Relaxed structures: TaV

In TaV, every Ta atom was replaced by Zr, Nb, Mo or Hf. Each began in the structure of TaV, and the atoms and the lattice relaxed within its symmetry.

ZrV (Cmmm), spin-polarized, not the ground state, unstable to distortion according to a learned potential, relaxed in PBE (VASP):
{"group": "Cmmm", "cell": {"a": 3.43, "b": 4.831, "c": 4.4}, "sites": [["V", "2a", 0, 0, 0], ["Zr", "2c", 0, 0.5, 0.5]]}

NbV (Cmmm), relaxed in PBE (VASP):
{"group": "Cmmm", "cell": {"a": 3.21, "b": 4.639, "c": 4.27}, "sites": [["Nb", "2c", 0, 0.5, 0.5], ["V", "2a", 0, 0, 0]]}

MoV (Cmmm), relaxed in PBE (VASP):
{"group": "Cmmm", "cell": {"a": 3.09, "b": 4.436, "c": 4.264}, "sites": [["Mo", "2c", 0, 0.5, 0.5], ["V", "2a", 0, 0, 0]]}

HfV (Pm-3m), spin-polarized, not the ground state, unstable to distortion according to a learned potential, relaxed in PBE (VASP):
{"group": "Pm-3m", "cell": {"a": 3.321}, "sites": [["Hf", "1b", 0.5, 0.5, 0.5], ["V", "1a", 0, 0, 0]]}

HfV (Cmmm), held on the lattice of TaV, spin-polarized, relaxed in PBE (VASP):
{"group": "Cmmm", "cell": {"a": 3.22, "b": 4.601, "c": 4.34}, "sites": [["Hf", "2c", 0, 0.5, 0.5], ["V", "2a", 0, 0, 0]]}
